Relaxed structures: WMo2Te6

One point defect at a time was put into WMo2Te6: Te vacancy (site 3 of 3); Mo-on-W antisite. The perfect cell has 36 atoms. Its lattice was held, and the atoms relaxed.

A neutral Te vacancy (site 3 of 3) in WMo2Te6 (P-6m2), 36-atom cell, relaxed in r2SCAN+rVV10 (VASP):
{"group": "P3m1", "cell": {"a": 7.088, "c": 22.059}, "sites": [["Mo", "1a", 0, 0, 0.3218], ["Mo", "1a", 0, 0, 0.6774], ["Mo", "3d", 0.0003, 0.5002, 0.6772], ["Mo", "3d", 0.5001, 0.0001, 0.3213], ["Te", "1a", 0, 0, 0.9111], ["Te", "1b", "1/3", "2/3", 0.2398], ["Te", "1b", "1/3", "2/3", 0.4027], ["Te", "1b", "1/3", "2/3", 0.5956], ["Te", "1b", "1/3", "2/3", 0.759], ["Te", "3d", 0.3323, 0.1661, 0.2399], ["Te", "3d", 0.3331, 0.1666, 0.5958], ["Te", "3d", 0.3338, 0.1669, 0.4029], ["Te", "3d", 0.334, 0.167, 0.7587], ["Te", "3d", 0.5002, 0.0005, 0.082], ["Te", "3d", 0.5044, 0.0087, 0.9234], ["W", "1b", "1/3", "2/3", 0.0018], ["W", "3d", 0.2963, 0.1481, 0.0014]]}

A neutral Te vacancy (site 3 of 3) in WMo2Te6 (P-6m2), 36-atom cell, relaxed in rev-vdW-DF2 (VASP):
{"group": "P3m1", "cell": {"a": 7.066, "c": 21.882}, "sites": [["Mo", "1a", 0, 0, 0.3215], ["Mo", "1a", 0, 0, 0.6779], ["Mo", "3d", 0.0005, 0.5002, 0.6777], ["Mo", "3d", 0.5001, 0.0002, 0.321], ["Te", "1a", 0, 0, 0.9084], ["Te", "1b", "1/3", "2/3", 0.238], ["Te", "1b", "1/3", "2/3", 0.4038], ["Te", "1b", "1/3", "2/3", 0.5946], ["Te", "1b", "1/3", "2/3", 0.7611], ["Te", "3d", 0.3321, 0.166, 0.2381], ["Te", "3d", 0.3331, 0.1665, 0.5948], ["Te", "3d", 0.3339, 0.167, 0.4041], ["Te", "3d", 0.3342, 0.1671, 0.7607], ["Te", "3d", 0.5004, 0.0009, 0.0834], ["Te", "3d", 0.5044, 0.0088, 0.922], ["W", "1b", "1/3", "2/3", 0.0018], ["W", "3d", 0.2939, 0.147, 0.0014]]}

A neutral Mo-on-W antisite in WMo2Te6 (P-6m2), 36-atom cell, relaxed in r2SCAN+rVV10 (VASP):
{"group": "P-6m2", "cell": {"a": 7.088, "c": 22.059}, "sites": [["Mo", "1a", 0, 0, 0], ["Mo", "2i", "2/3", "1/3", 0.3226], ["Mo", "6n", 0.1667, 0.3333, 0.3226], ["Te", "2g", 0, 0, 0.2411], ["Te", "2g", 0, 0, 0.404], ["Te", "2i", "2/3", "1/3", 0.0814], ["Te", "6n", 0, 0.5, 0.404], ["Te", "6n", 0, 0.5, 0.2411], ["Te", "6n", 0.1665, 0.333, 0.0817], ["W", "3j", 0.0012, 0.5006, 0]]}

A neutral Mo-on-W antisite in WMo2Te6 (P-6m2), 36-atom cell, relaxed in rev-vdW-DF2 (VASP):
{"group": "P-6m2", "cell": {"a": 7.066, "c": 21.882}, "sites": [["Mo", "1a", 0, 0, 0], ["Mo", "2i", "2/3", "1/3", 0.3218], ["Mo", "6n", 0.1667, 0.3333, 0.3218], ["Te", "2g", 0, 0, 0.2388], ["Te", "2g", 0, 0, 0.4048], ["Te", "2i", "2/3", "1/3", 0.0831], ["Te", "6n", 0, 0.5, 0.2388], ["Te", "6n", 0.1664, 0.3327, 0.0833], ["Te", "6n", 0.5, 0, 0.4047], ["W", "3j", 0.001, 0.5005, 0]]}
